Relaxed structures: SnPb5S4Se2

One point defect at a time was put into SnPb5S4Se2: Se vacancy (site 1 of 2); Sn-on-Se antisite (site 1 of 2); S-on-Pb antisite (site 3 of 3). The perfect cell has 24 atoms. Its lattice was held, and the atoms relaxed.

SnPb5S4Se2 (P2/m), relaxed in r2SCAN:
{"group": "P2/m", "cell": {"a": 6.029, "b": 6.028, "c": 9.498, "beta": 108.5}, "sites": [["Pb", "1e", 0.5, 0.5, 0], ["Pb", "2m", 0.3306, 0, 0.6603], ["Pb", "2n", 0.1696, 0.5, 0.3384], ["S", "2m", 0.1644, 0, 0.3271], ["S", "2n", 0.3338, 0.5, 0.6665], ["Se", "1b", 0, 0.5, 0], ["Se", "1d", 0.5, 0, 0], ["Sn", "1a", 0, 0, 0]]}

SnPb5S4Se2 (P2/m), relaxed in PBEsol:
{"group": "P2/m", "cell": {"a": 5.948, "b": 5.947, "c": 9.38, "beta": 108.48}, "sites": [["Pb", "1e", 0.5, 0.5, 0], ["Pb", "2m", 0.3293, 0, 0.6592], ["Pb", "2n", 0.1699, 0.5, 0.3391], ["S", "2m", 0.164, 0, 0.3251], ["S", "2n", 0.3338, 0.5, 0.667], ["Se", "1b", 0, 0.5, 0], ["Se", "1d", 0.5, 0, 0], ["Sn", "1a", 0, 0, 0]]}

A neutral Se vacancy (site 1 of 2) in SnPb5S4Se2 (P2/m), 24-atom cell, relaxed in r2SCAN:
{"group": "C2/m", "cell": {"a": 12.058, "b": 12.057, "c": 9.498, "beta": 108.5}, "sites": [["Pb", "4i", 0.082, 0, 0.3236], ["Pb", "4i", 0.0872, 0.5, 0.3375], ["Pb", "4i", 0.2402, 0, 0.001], ["Pb", "8j", 0.1645, 0.2492, 0.6595], ["S", "4i", 0.165, 0, 0.654], ["S", "4i", 0.172, 0.5, 0.6719], ["S", "8j", 0.0814, 0.2502, 0.3264], ["Se", "2b", 0, 0.5, 0], ["Se", "4e", 0.25, 0.25, 0], ["Sn", "4g", 0, 0.2462, 0]]}

A neutral Se vacancy (site 1 of 2) in SnPb5S4Se2 (P2/m), 24-atom cell, relaxed in PBEsol:
{"group": "C2/m", "cell": {"a": 11.895, "b": 11.894, "c": 9.38, "beta": 108.48}, "sites": [["Pb", "4i", 0.0804, 0, 0.3218], ["Pb", "4i", 0.0858, 0.5, 0.3388], ["Pb", "4i", 0.2384, 0, 0.9975], ["Pb", "8j", 0.1648, 0.2496, 0.6587], ["S", "4i", 0.1639, 0, 0.6546], ["S", "4i", 0.1705, 0.5, 0.6725], ["S", "8j", 0.081, 0.2501, 0.3251], ["Se", "2b", 0, 0.5, 0], ["Se", "4e", 0.25, 0.25, 0], ["Sn", "4g", 0, 0.246, 0]]}

A neutral Sn-on-Se antisite (site 1 of 2) in SnPb5S4Se2 (P2/m), 24-atom cell, relaxed in r2SCAN:
{"group": "C2/m", "cell": {"a": 12.058, "b": 12.057, "c": 9.498, "beta": 108.5}, "sites": [["Pb", "4i", 0.0775, 0, 0.3377], ["Pb", "4i", 0.0833, 0.5, 0.3431], ["Pb", "4i", 0.2497, 0, 0.9924], ["Pb", "8j", 0.1674, 0.2518, 0.6602], ["S", "4i", 0.1647, 0.5, 0.663], ["S", "4i", 0.1722, 0, 0.6793], ["S", "8j", 0.0818, 0.2508, 0.3242], ["Se", "2b", 0, 0.5, 0], ["Se", "4e", 0.25, 0.25, 0], ["Sn", "2a", 0, 0, 0], ["Sn", "4g", 0, 0.2507, 0]]}

A neutral Sn-on-Se antisite (site 1 of 2) in SnPb5S4Se2 (P2/m), 24-atom cell, relaxed in PBEsol:
{"group": "C2/m", "cell": {"a": 11.895, "b": 11.894, "c": 9.38, "beta": 108.48}, "sites": [["Pb", "4i", 0.0807, 0, 0.3409], ["Pb", "4i", 0.0839, 0.5, 0.3425], ["Pb", "4i", 0.2495, 0.5, 0.0052], ["Pb", "8j", 0.166, 0.2512, 0.6595], ["S", "4i", 0.1662, 0.5, 0.6654], ["S", "4i", 0.1713, 0, 0.6751], ["S", "8j", 0.0812, 0.2505, 0.3249], ["Se", "2b", 0, 0.5, 0], ["Se", "4e", 0.25, 0.25, 0], ["Sn", "2a", 0, 0, 0], ["Sn", "4g", 0, 0.2515, 0]]}

A neutral S-on-Pb antisite (site 3 of 3) in SnPb5S4Se2 (P2/m), 24-atom cell, relaxed in r2SCAN:
24
Lattice="8.5256 0.0004 0 0.0004 8.5256 0 -2.1315 -2.1315 9.007" pbc="T T T"
Sn 4.304 4.304 0.136
Sn -0.024 -0.024 0.162
S 0.001 0.001 2.786
S 4.28 4.28 2.757
S 4.263 -0.009 2.938
S -0.009 4.263 2.938
Pb 6.439 2.12 3.136
Pb 2.12 6.439 3.136
Pb 2.143 2.143 3.154
Pb 6.426 6.426 3.154
S 2.268 2.268 5.797
Pb 4.288 4.288 5.923
S 6.268 6.268 5.9
Pb 4.286 0.019 5.969
S 6.239 2.254 5.973
Pb 0.019 4.286 5.969
S 2.254 6.239 5.973
S -0.05 -0.05 6.633
Se -0.052 -0.052 8.802
Se 4.226 4.226 8.884
Se 4.258 -0.01 8.984
Pb 6.378 2.156 9.005
Se -0.01 4.258 8.984
Pb 2.156 6.378 9.005

A neutral S-on-Pb antisite (site 3 of 3) in SnPb5S4Se2 (P2/m), 24-atom cell, relaxed in PBEsol:
24
Lattice="8.4109 0.0004 0 0.0004 8.4109 0 -2.1028 -2.1028 8.8961" pbc="T T T"
Sn 4.238 4.238 0.076
Sn 8.387 8.387 0.094
S 4.213 4.213 2.745
S 0.002 0.002 2.763
S 4.204 -0.003 2.903
S -0.003 4.204 2.903
Pb 2.09 2.09 3.141
Pb 6.334 2.079 3.078
Pb 2.079 6.334 3.078
Pb 6.338 6.338 3.111
S 2.211 2.211 5.818
Pb 4.232 4.232 5.827
Pb 4.217 -0.003 5.884
S 6.195 2.202 5.916
Pb -0.003 4.217 5.884
S 2.202 6.195 5.916
S 6.215 6.215 5.895
S -0.039 -0.039 6.513
Se -0.013 -0.013 8.699
Se 4.196 4.196 8.805
Se 4.201 -0.001 8.876
Pb 6.288 2.123 8.872
Se -0.001 4.201 8.876
Pb 2.123 6.288 8.872

A neutral S-on-Pb antisite (site 3 of 3) in SnPb5S4Se2 (P2/m), 24-atom cell, relaxed in r2SCAN+rVV10:
24
Lattice="8.4705 0.0005 0 0.0005 8.4705 0 -2.1178 -2.1178 8.9532" pbc="T T T"
Sn -0.022 -0.022 0.139
Sn 4.273 4.273 0.114
S 4.251 4.251 2.746
S 0.002 0.002 2.784
S 4.235 -0.008 2.924
S -0.008 4.235 2.924
Pb 2.119 2.119 3.134
Pb 6.391 2.1 3.11
Pb 2.1 6.391 3.11
Pb 6.386 6.386 3.135
S 2.244 2.244 5.786
Pb 4.25 0.007 5.929
S 6.213 2.239 5.947
Pb 0.007 4.25 5.929
Pb 4.259 4.259 5.873
S 2.239 6.213 5.947
S 6.235 6.235 5.894
S -0.038 -0.038 6.578
Se -0.04 -0.04 8.754
Se 4.206 4.206 8.841
Se 4.231 -0.007 8.936
Pb 6.336 2.14 8.937
Se -0.007 4.231 8.936
Pb 2.14 6.336 8.937
